Relaxed structures: CaPd4P2

The amount of La in CaPd4P2 was varied, by putting it in place of one Ca atom in cells of 56 and 28 atoms. In each cell the atoms and the lattice relaxed.

CaPd4P2 (P42/mnm), relaxed in HSE06 (doubtful: it relaxed to a cell whose proportions differ from the given one's by over 8%):
{"group": "P4_2/mnm", "cell": {"a": 8.065, "c": 3.442}, "sites": [["Ca", "2a", 0, 0, 0], ["P", "4f", 0.2303, 0.7697, 0.5], ["Pd", "8i", 0.0678, 0.3127, 0.5]]}

CaPd4P2 (P42/mnm), relaxed in HISS (doubtful: it relaxed to a cell whose proportions differ from the given one's by over 8%):
{"group": "P4_2/mnm", "cell": {"a": 8.1, "c": 3.393}, "sites": [["Ca", "2a", 0, 0, 0], ["P", "4f", 0.231, 0.769, 0.5], ["Pd", "8i", 0.0663, 0.3107, 0.5]]}

La substituting for Ca in CaPd4P2 (P42/mnm), 12.5% La, relaxed in r2SCAN:
{"group": "Immm", "cell": {"a": 10.985, "b": 11.163, "c": 14.747}, "sites": [["Ca", "2c", 0, 0, 0.5], ["Ca", "4i", 0, 0, 0.2521], ["Ca", "4j", 0, 0.5, 0.1252], ["Ca", "4j", 0, 0.5, 0.3759], ["La", "2a", 0, 0, 0], ["P", "4g", 0, 0.2763, 0], ["P", "4h", 0, 0.272, 0.5], ["P", "8l", 0, 0.2729, 0.2508], ["P", "8m", 0.2271, 0, 0.1249], ["P", "8m", 0.2272, 0, 0.3749], ["Pd", "8n", 0.1984, 0.3773, 0], ["Pd", "8n", 0.1984, 0.3768, 0.5], ["Pd", "16o", 0.1244, 0.1987, 0.3747], ["Pd", "16o", 0.1244, 0.2021, 0.127], ["Pd", "16o", 0.1973, 0.3779, 0.2505]]}

La substituting for Ca in CaPd4P2 (P42/mnm), 12.5% La, relaxed in PBEsol:
{"group": "Immm", "cell": {"a": 10.877, "b": 10.985, "c": 14.752}, "sites": [["Ca", "2c", 0, 0, 0.5], ["Ca", "4i", 0, 0, 0.2519], ["Ca", "4j", 0, 0.5, 0.1253], ["Ca", "4j", 0, 0.5, 0.3758], ["La", "2a", 0, 0, 0], ["P", "4g", 0, 0.2768, 0], ["P", "4h", 0, 0.2727, 0.5], ["P", "8l", 0, 0.2736, 0.2507], ["P", "8m", 0.2263, 0, 0.1248], ["P", "8m", 0.2268, 0, 0.3749], ["Pd", "8n", 0.1995, 0.3767, 0], ["Pd", "8n", 0.1997, 0.3762, 0.5], ["Pd", "16o", 0.1244, 0.2023, 0.1267], ["Pd", "16o", 0.1244, 0.1993, 0.3747], ["Pd", "16o", 0.1987, 0.3773, 0.2505]]}

La substituting for Ca in CaPd4P2 (P42/mnm), 12.5% La, relaxed in r2SCAN+SOC:
{"group": "Immm", "cell": {"a": 10.983, "b": 11.157, "c": 14.758}, "sites": [["Ca", "2c", 0, 0, 0.5], ["Ca", "4i", 0, 0, 0.2521], ["Ca", "4j", 0, 0.5, 0.1252], ["Ca", "4j", 0, 0.5, 0.3759], ["La", "2a", 0, 0, 0], ["P", "4g", 0, 0.2765, 0], ["P", "4h", 0, 0.2722, 0.5], ["P", "8l", 0, 0.2731, 0.2508], ["P", "8m", 0.227, 0, 0.1249], ["P", "8m", 0.227, 0, 0.3749], ["Pd", "8n", 0.1985, 0.3773, 0], ["Pd", "8n", 0.1985, 0.3767, 0.5], ["Pd", "16o", 0.1244, 0.1987, 0.3747], ["Pd", "16o", 0.1245, 0.2021, 0.1269], ["Pd", "16o", 0.1974, 0.3779, 0.2505]]}

La substituting for Ca in CaPd4P2 (P42/mnm), 25% La, relaxed in r2SCAN:
{"group": "Cmmm", "cell": {"a": 10.934, "b": 11.216, "c": 7.413}, "sites": [["Ca", "2d", 0, 0, 0.5], ["Ca", "4l", 0, 0.5, 0.2479], ["La", "2a", 0, 0, 0], ["P", "4i", 0, 0.2754, 0], ["P", "4j", 0, 0.2738, 0.5], ["P", "8o", 0.2266, 0, 0.2502], ["Pd", "8p", 0.1997, 0.3772, 0], ["Pd", "8q", 0.1968, 0.379, 0.5], ["Pd", "16r", 0.1251, 0.2027, 0.2548]]}

La substituting for Ca in CaPd4P2 (P42/mnm), 25% La, relaxed in PBEsol:
{"group": "Cmmm", "cell": {"a": 10.834, "b": 11.021, "c": 7.411}, "sites": [["Ca", "2d", 0, 0, 0.5], ["Ca", "4l", 0, 0.5, 0.2482], ["La", "2a", 0, 0, 0], ["P", "4i", 0, 0.2757, 0], ["P", "4j", 0, 0.2743, 0.5], ["P", "8o", 0.226, 0, 0.25], ["Pd", "8p", 0.2009, 0.3766, 0], ["Pd", "8q", 0.1985, 0.3781, 0.5], ["Pd", "16r", 0.1249, 0.2029, 0.2541]]}

La substituting for Ca in CaPd4P2 (P42/mnm), 25% La, relaxed in r2SCAN+SOC:
{"group": "Cmmm", "cell": {"a": 10.935, "b": 11.221, "c": 7.409}, "sites": [["Ca", "2d", 0, 0, 0.5], ["Ca", "4l", 0, 0.5, 0.248], ["La", "2a", 0, 0, 0], ["P", "4i", 0, 0.2755, 0], ["P", "4j", 0, 0.2738, 0.5], ["P", "8o", 0.2264, 0, 0.2503], ["Pd", "8p", 0.1996, 0.3773, 0], ["Pd", "8q", 0.1969, 0.379, 0.5], ["Pd", "16r", 0.1251, 0.2027, 0.2547]]}

La substituting for Ca in CaPd4P2 (P42/mnm), 25% La, relaxed in HSE06:
{"group": "Cmmm", "cell": {"a": 10.972, "b": 11.595, "c": 7.115}, "sites": [["Ca", "2d", 0, 0, 0.5], ["Ca", "4l", 0, 0.5, 0.2469], ["La", "2a", 0, 0, 0], ["P", "4i", 0, 0.272, 0], ["P", "4j", 0, 0.2722, 0.5], ["P", "8o", 0.2263, 0, 0.25], ["Pd", "8p", 0.1963, 0.3802, 0], ["Pd", "8q", 0.193, 0.3825, 0.5], ["Pd", "16r", 0.1256, 0.2025, 0.2562]]}

La substituting for Ca in CaPd4P2 (P42/mnm), 25% La, relaxed in HISS:
{"group": "Cmmm", "cell": {"a": 11.007, "b": 11.634, "c": 7.036}, "sites": [["Ca", "2d", 0, 0, 0.5], ["Ca", "4l", 0, 0.5, 0.247], ["La", "2a", 0, 0, 0], ["P", "4i", 0, 0.2714, 0], ["P", "4j", 0, 0.2709, 0.5], ["P", "8o", 0.2273, 0, 0.2503], ["Pd", "8p", 0.1951, 0.3806, 0], ["Pd", "8q", 0.1916, 0.3827, 0.5], ["Pd", "16r", 0.1255, 0.2015, 0.2562]]}
